Y4InGaN6 (P2/m)

This crystal was modelled from Sc4InGaN6 (P2/m; itself made from ScN by substitution) by replacing Sc by Y.

How was it computed?
Our DFT code relaxed the cell in HSE06, with our DFT code's soft PAW datasets, plane waves to 420 eV, Gaussian smearing of 0.02 eV. A copy was also relaxed with r2SCAN (our DFT code) and the machine-learned potential PET-OMat-S.

Computing times, on virtual CPUs of a shared AMD EPYC server
Method | k-points | One run
HSE06 (our DFT code) | 5×8×4 | 49 s on 4 CPUs
HSE06 (VASP) | 3×5×2 | not given
r2SCAN (our DFT code) | 5×8×4 | 52 s on 1 CPU
LMBJ (VASP) | 5×8×4 | not given
TPSSh (VASP) | 3×5×2 | not given
PET-OMat-S | n/a | under 1 s on 1 CPU
One run is the wall time to compute the 12-atom cell from scratch, at fixed geometry with those k-points, plus any analysis of its bands, orbitals and charges, which differs between methods. Semilocal runs correct the energies, forces and stresses of HSE06 (VASP) for a coarse k-mesh, and a single run's time leaves them out.

A machine-learned potential finds that this structure, once disturbed, distorts and gains at least 8 meV per atom.

Where are the atoms?
The crystal is monoclinic (P2/m). Its primitive cell in extended XYZ format, in Å:
12
Lattice="5.8549 0 0.0078 0 3.3862 0 0.0107 0 8.0403" pbc="T T T"
N 1.039 0 5.27
N 3.872 1.693 5.246
N 4.826 0 2.778
N 0 1.693 0
N 1.993 1.693 2.802
N 2.927 0 0.004
Y 4.881 0 6.627
Y 1.972 1.693 6.611
Y 3.894 1.693 1.438
Y 0.985 0 1.422
Ga 2.933 0 4.024
In 0.005 1.693 4.02

What does the calculation predict?
Property | Method and value
Band gap (eV) | HSE06 gives 2.10, r2SCAN gives 1.53
Formation energy (eV/atom) | HSE06 gives −1.131, r2SCAN gives −1.274, PET-OMat-S gives −1.113
Volume per atom (Å³) | HSE06 gives 13.28, r2SCAN gives 13.42, PET-OMat-S gives 13.62
Bulk modulus (GPa) | PET-OMat-S gives 156
Harmonic-mean hole mass (m_e) | r2SCAN gives 0.71

In HSE06 the gap is indirect.

What is known of its stability?
At 0 K, PBEsol in our DFT code finds it unstable, with imaginary vibration at the zone centre (down to 28i cm⁻¹).